Ag5InSbO6 (P312)

Ag5InSbO6 was derived from Ag5InAsO6 (P312; itself made from Ag5Pb2O6 by substitution) by replacing As by Sb.

We optimised the atoms and lattice with plane-wave PBEsol in VASP, keeping the symmetry. For comparison we relaxed it with the machine-learned potential MACE-MPA-0.

Computing times, on virtual CPUs of a shared server
Method | k-points | One run
PBEsol (VASP) | 6×6×5 | 3.9 min on 2 CPUs
LAK (VASP) | 6×6×5 | 3.6 min on 8 CPUs
MACE-MPA-0 | n/a | under 1 s on 1 CPU
One run is the wall time to compute the 13-atom cell from scratch, at fixed geometry with those k-points, plus any analysis of its bands, orbitals and charges, which differs between methods.

The density of states is a broadened average over interpolated bands, and can be 20% or more from the value at the Fermi level itself.

Trigonal, P312 (No. 149), with a = 5.680 Å, c = 6.475 Å
O 6l (0.0628, 0.3522, 0.321)
Sb 1d (1/3, 2/3, 1/2)
Ag 2i (2/3, 1/3, 0.208), 3j (0.1672, 0.3343, 0)
In 1b (0, 0, 1/2)

Property | Method and value
Formation energy (eV/atom) | PBEsol gives −0.783, MACE-MPA-0 gives −0.857
Volume per atom (Å³) | PBEsol gives 13.92, MACE-MPA-0 gives 14.67
Bulk modulus (GPa) | MACE-MPA-0 gives 111
Density of states within 0.4 eV of E_F (states/eV per atom) | PBEsol gives 0.14

It has no band gap in PBEsol, and the states at the Fermi level are mainly O p and Ag d.

At 0 K, MACE-MPA-0 finds no imaginary vibration at the zone centre.